Relaxed structures: PdNiGe2

Biaxial strain was applied to PdNiGe2 in the (001) plane. Positive strain is tensile. Indices refer to the conventional cell of the ordered crystal (Pmc21). The atoms and the rest of the lattice relaxed, so that the only stress is the imposed one.

PdNiGe2 (Pmc21), -1.5% biaxial strain in the (001) plane, relaxed in r2SCAN (VASP):
{"group": "Pmc2_1", "cell": {"a": 3.45, "b": 5.982, "c": 5.631}, "sites": [["Ge", "2a", 0, 0.3519, 0.1891], ["Ge", "2b", 0.5, 0.1895, 0.8154], ["Ni", "2b", 0.5, 0.4446, 0.4939], ["Pd", "2a", 0, 0.0654, 0.5017]]}

PdNiGe2 (Pmc21), -1.5% biaxial strain in the (001) plane, relaxed in PBEsol (GPAW):
{"group": "Pmc2_1", "cell": {"a": 3.445, "b": 5.911, "c": 5.623}, "sites": [["Ge", "2a", 0, 0.3538, 0.1881], ["Ge", "2b", 0.5, 0.1871, 0.8166], ["Ni", "2b", 0.5, 0.4418, 0.4917], ["Pd", "2a", 0, 0.0673, 0.5036]]}

PdNiGe2 (Pmc21), -3% biaxial strain in the (001) plane, relaxed in r2SCAN (VASP):
{"group": "Pmc2_1", "cell": {"a": 3.397, "b": 5.891, "c": 5.752}, "sites": [["Ge", "2a", 0, 0.3507, 0.189], ["Ge", "2b", 0.5, 0.1908, 0.8148], ["Ni", "2b", 0.5, 0.4429, 0.4937], ["Pd", "2a", 0, 0.0661, 0.5025]]}

PdNiGe2 (Pmc21), -3% biaxial strain in the (001) plane, relaxed in PBEsol (GPAW):
{"group": "Pmc2_1", "cell": {"a": 3.393, "b": 5.821, "c": 5.743}, "sites": [["Ge", "2a", 0, 0.3523, 0.1883], ["Ge", "2b", 0.5, 0.1885, 0.8157], ["Ni", "2b", 0.5, 0.4403, 0.4915], ["Pd", "2a", 0, 0.0678, 0.5045]]}

PdNiGe2 (Pmc21), -4.5% biaxial strain in the (001) plane, relaxed in r2SCAN (VASP):
{"group": "Pmc2_1", "cell": {"a": 3.345, "b": 5.8, "c": 5.864}, "sites": [["Ge", "2a", 0, 0.3493, 0.1892], ["Ge", "2b", 0.5, 0.1917, 0.8139], ["Ni", "2b", 0.5, 0.442, 0.4937], ["Pd", "2a", 0, 0.0665, 0.5033]]}

PdNiGe2 (Pmc21), -4.5% biaxial strain in the (001) plane, relaxed in PBEsol (GPAW):
{"group": "Pmc2_1", "cell": {"a": 3.34, "b": 5.731, "c": 5.861}, "sites": [["Ge", "2a", 0, 0.3507, 0.1888], ["Ge", "2b", 0.5, 0.1895, 0.8144], ["Ni", "2b", 0.5, 0.4395, 0.4914], ["Pd", "2a", 0, 0.0678, 0.5054]]}

PdNiGe2 (Pmc21), -4.5% biaxial strain in the (001) plane, other dimensions held, relaxed in r2SCAN (VASP):
{"group": "Pmc2_1", "cell": {"a": 3.345, "b": 5.8, "c": 5.532}, "sites": [["Ge", "2a", 0, 0.3523, 0.1851], ["Ge", "2b", 0.5, 0.1914, 0.8198], ["Ni", "2b", 0.5, 0.4392, 0.4899], ["Pd", "2a", 0, 0.0674, 0.5051]]}

PdNiGe2 (Pmc21), -4.5% biaxial strain in the (001) plane, other dimensions held, relaxed in PBEsol (GPAW):
{"group": "Pmc2_1", "cell": {"a": 3.34, "b": 5.731, "c": 5.517}, "sites": [["Ge", "2a", 0, 0.3541, 0.1845], ["Ge", "2b", 0.5, 0.1888, 0.8206], ["Ni", "2b", 0.5, 0.4369, 0.4881], ["Pd", "2a", 0, 0.0687, 0.5068]]}
